Computed properties of MgHfIr2 (P4/mmm)

The starting structure is a calculated one from the Open Quantum Materials Database.

How was it computed?
r2SCAN: meta-GGA DFT (our DFT code), gave the structure
PBEsol: plane-wave DFT (our DFT code), relaxed for itself
PET-MAD-S 1.6: machine-learned potential, relaxed for itself

Computing times, on virtual CPUs of a shared AMD EPYC server
Method | k-points | One run
r2SCAN (our DFT code) | 9×9×5 | 23 s on 1 CPU
r2SCAN (VASP) | 9×9×5 | not given
PBEsol (our DFT code) | 9×9×5 | 17 s on 1 CPU
r2SCAN+SOC (our DFT code) | 9×9×5 | 40 s on 1 CPU
OFR2 (VASP) | 9×9×5 | not given
SCAN+rVV10 (VASP) | 9×9×5 | not given
HISS (our DFT code) | 5×5×3 | 30 s on 1 CPU
HSE06 (VASP) | 5×5×3 | not given
PET-MAD-S 1.6 | n/a | under 1 s on 1 CPU
One run is the wall time to compute the 4-atom cell from scratch, at fixed geometry with those k-points, plus any analysis of its bands, orbitals and charges, which differs between methods. Semilocal runs correct the energies, forces and stresses of HISS (our DFT code) and HSE06 (VASP) for a coarse k-mesh, and a single run's time leaves them out.

What does the calculation predict?
Property | r2SCAN | PBEsol | PET-MAD-S 1.6
Formation energy (eV/atom) | −0.879 | −0.755 | −0.863
Volume per atom (Å³) | 16.09 | 15.90 | 16.18
Bulk modulus (GPa) | n/a | 185 | 163
Shear modulus (GPa) | n/a | 97 | 69
Debye temperature from elasticity (K) | n/a | 332 | 283
Highest TO phonon at Γ (cm⁻¹) | n/a | 354 | 338

It has no band gap in r2SCAN. It has none in HISS or HSE06 either.

What is known of its stability?
At 0 K, PBEsol finds no imaginary vibration at the zone centre.

Where are the atoms?
The crystal is tetragonal (P4/mmm). Its primitive cell in extended XYZ format, in Å:
4
Lattice="3.2223 0 0 0 3.2223 0 0 0 6.1986" pbc="T T T"
Mg 0 0 0
Hf 0 0 3.099
Ir 1.611 1.611 1.547
Ir 1.611 1.611 4.651